Crystal record: Ba2Mg2NiF10 (C2/m)

The starting structure is that of Ba2Mg2MnF10 (C2/m), with the Mg on one of its sites replaced by Ni, and Mn replaced by Mg.

VASP relaxed the atoms and the lattice in PBE+U, with PBE PAW potentials (F, Mg, Ni_pv, Ba_sv_GW), a 520 eV cutoff, Gaussian smearing of 0.05 eV, U = 6.2 eV on Ni d and 4×4×3 k-points along the computed cell's own vectors. r2SCAN was run once at that geometry, with no U, from the same starting spins. The spins are collinear and spin–orbit coupling is left out, so no moment has an orbital part. An atom's moment is the part within a sphere round it, so the atoms' moments needn't add up to the cell's. In a test, such moments on V to Ni lay typically 0.2 to 0.4 μB from measured ordered moments. In a test, a search of spin orders like the one below ended with antiparallel spins for three in four known antiferromagnets, and with parallel ones for seven in eight ferromagnets.

Computing times, on virtual CPUs of a shared Intel Xeon server
Method | k-points | Work | Runs | Total CPU time
PBE+U (VASP) | 4×4×3 | 1 cell of 30 atoms, relaxed | 3 | 7 h
r2SCAN (VASP) | 4×4×3 | 1 cell of 30 atoms, fixed geometry | 1 | 5 h
A total includes any relaxation, mostly from another method's geometry, and further runs for band edges, spin states, other properties or references, whose cells and meshes can differ.

The PBE+U formation energy is against the pure elements, each relaxed by the same method but with no U on Ni. It includes the fitted corrections of Wang et al. (2021) that the Materials Project uses: −0.462 eV for each F and −2.541 eV for each Ni. In a test on known compounds, such values lay typically 0.05 eV per atom from measured enthalpies, and over 0.18 in one case of ten. It doesn't show whether the crystal is stable against other compounds.

Property | Method and value
Net spin moment of the 30-atom cell | PBE+U gives 4.00 μB, r2SCAN gives 4.01 μB
Formation energy | PBE+U gives −3.696 eV/atom
Volume | PBE+U gives 13.75 Å³ per atom

In PBE+U the state given has parallel spins, and a gap at the computed k-points. Its spins started with sizes of 3 μB on Ni. The crystal was first relaxed from a start with parallel spins, and one other pattern of signs was then tried at that geometry. The first state is the one given. The other had antiparallel spins that cancel, and lay within 1 meV per atom of Ni of it, above or below. So small a difference leaves the true order open. The relaxation kept the symmetry of the atoms and their starting spins. Any distortions of under 0.02 Å were then averaged out.

The crystal is monoclinic, C2/m (No. 12), with a = 18.666 Å, b = 6.008 Å, c = 7.929 Å, β = 111.9°. These and the sites are of the conventional cell, and the computed one has 30 atoms.

Element | Site | Position | Spin moment in PBE+U (μB) | Spin moment in r2SCAN (μB)
F | 8j | 0.1119, 0.2551, 0.0251 | 0.02 | 0.03
F | 4i | 0.5182, 0, 0.1832 | 0.05 | 0.08
F | 4i | 0.0228, 0, 0.1862 | 0.04 | 0.06
F | 4e | 1/4, 1/4, 0 | 0.00 | 0.00
F | 4i | 0.1342, 0, 0.7440 | 0.00 | 0.00
F | 4h | 0, 0.2195, 1/2 | 0.00 | 0.00
F | 8j | 0.1491, 0.2379, 0.4767 | 0.00 | 0.00
F | 4i | 0.2368, 0, 0.2768 | 0.00 | 0.00
Mg | 4i | 0.1778, 0, 0.0145 | 0.00 | 0.00
Mg | 4i | 0.0748, 0, 0.4572 | 0.00 | 0.00
Ni | 4g | 0, 0.2530, 0 | 1.84 | 1.76
Ba | 4i | 0.2848, 0, 0.6841 | 0.00 | 0.00
Ba | 4i | 0.3855, 0, 0.2799 | 0.00 | 0.00